Monoclinic CuFeBr2I2 from first principles

The starting structure is a calculated one from the Open Quantum Materials Database.

We optimised the atoms and lattice with plane-wave HSE06, keeping the symmetry. For comparison we relaxed it with r2SCAN and the machine-learned potential MACE-MPA-0.

Computing times, on virtual CPUs of a shared AMD EPYC server
Method | k-points | One run
HSE06 | 5×5×3 | 2.1 min on 12 CPUs
r2SCAN | 5×5×3 | 3.6 min on 2 CPUs
r2SCAN+rVV10 | 5×5×3 | 3.3 min on 12 CPUs
HISS | 3×3×2 | 3 min on 4 CPUs
MACE-MPA-0 | n/a | under 1 s on 1 CPU
One run is the wall time to compute the 12-atom cell from scratch, at fixed geometry with those k-points, plus any analysis of its bands, orbitals and charges, which differs between methods. Semilocal runs correct the energies, forces and stresses of HISS for a coarse k-mesh, and a single run's time leaves them out.

Spin-orbit coupling is left out of the properties listed below, though the crystal holds I. The formation energy's elemental references include the Br2 molecule and the I2 molecule. Bulk CuFeBr2I2 was computed with one antiparallel order, which can lower its symmetry. At its relaxed geometry under PBEsol, the parallel order ends about 45 meV per magnetic atom higher, and no other order was tried.

The crystal is monoclinic (C2). Its 12-atom cell in POSCAR format:
CuFeBr2I2
1.0
4.2897 0 -4.4356
-4.6664 0 -4.4579
0 11.0709 0
Fe Cu Br I
2 2 4 4
Direct
0 0.5 0.7398
0.5 0 0.2398
0 0 0.9957
0.5 0.5 0.4957
0.7375 0.7982 0.1216
0.2625 0.2018 0.1216
0.2374 0.2982 0.6216
0.7626 0.7018 0.6216
0.7672 0.2595 0.8711
0.2328 0.7405 0.8711
0.2672 0.7595 0.3711
0.7328 0.2405 0.3711

Property | Method and value
Band gap (eV) | HSE06 gives 2.03, r2SCAN gives 0.79
Formation energy (eV/atom) | HSE06 gives −0.657, r2SCAN gives −0.623, MACE-MPA-0 gives −0.495
Volume per atom (Å³) | HSE06 gives 36.74, r2SCAN gives 33.86, MACE-MPA-0 gives 36.88
Bulk modulus (GPa) | MACE-MPA-0 gives 5

PBEsol+DMFT in the program w2dynamics has no result, as it moved more charge than its fixed density allows.

At 0 K, MACE-MPA-0 finds no imaginary vibration in a supercell of 48 atoms.